Relaxed structures: NbSn2S6

In NbSn2S6, every Nb atom was replaced by V, Ta or W. Each began in the structure of NbSn2S6, and the atoms and the lattice relaxed within its symmetry.

NbSn2S6 (R-3), relaxed in rVV10:
{"group": "R-3", "cell": {"a": 6.474, "c": 17.209}, "sites": [["Nb", "3a", 0, 0, 0], ["S", "18f", 0.0002, 0.3163, 0.0843], ["Sn", "6c", 0, 0, 0.3332]]}

VSn2S6 (R-3), relaxed in rVV10:
{"group": "R-3", "cell": {"a": 6.389, "c": 16.643}, "sites": [["S", "18f", 0.0016, 0.3057, 0.0846], ["Sn", "6c", 0, 0, 0.3325], ["V", "3a", 0, 0, 0]]}

TaSn2S6 (R-3), relaxed in rVV10:
{"group": "R-3", "cell": {"a": 6.469, "c": 17.349}, "sites": [["S", "18f", 0.0007, 0.3141, 0.0837], ["Sn", "6c", 0, 0, 0.333], ["Ta", "3a", 0, 0, 0]]}

WSn2S6 (R-3), relaxed in rVV10:
{"group": "R-3", "cell": {"a": 6.5, "c": 16.79}, "sites": [["S", "18f", 0.0018, 0.3053, 0.0845], ["Sn", "6c", 0, 0, 0.3325], ["W", "3a", 0, 0, 0]]}

VSn2S6 (R-3), held on the lattice of NbSn2S6, relaxed in r2SCAN+rVV10:
{"group": "R-3", "cell": {"a": 6.346, "c": 17.501}, "sites": [["S", "18f", 0.0008, 0.3098, 0.0787], ["Sn", "6c", 0, 0, 0.3329], ["V", "3a", 0, 0, 0]]}

VSn2S6 (R-3), held on the lattice of NbSn2S6, relaxed in rVV10:
{"group": "R-3", "cell": {"a": 6.474, "c": 17.209}, "sites": [["S", "18f", 0.0008, 0.3048, 0.0813], ["Sn", "6c", 0, 0, 0.3328], ["V", "3a", 0, 0, 0]]}
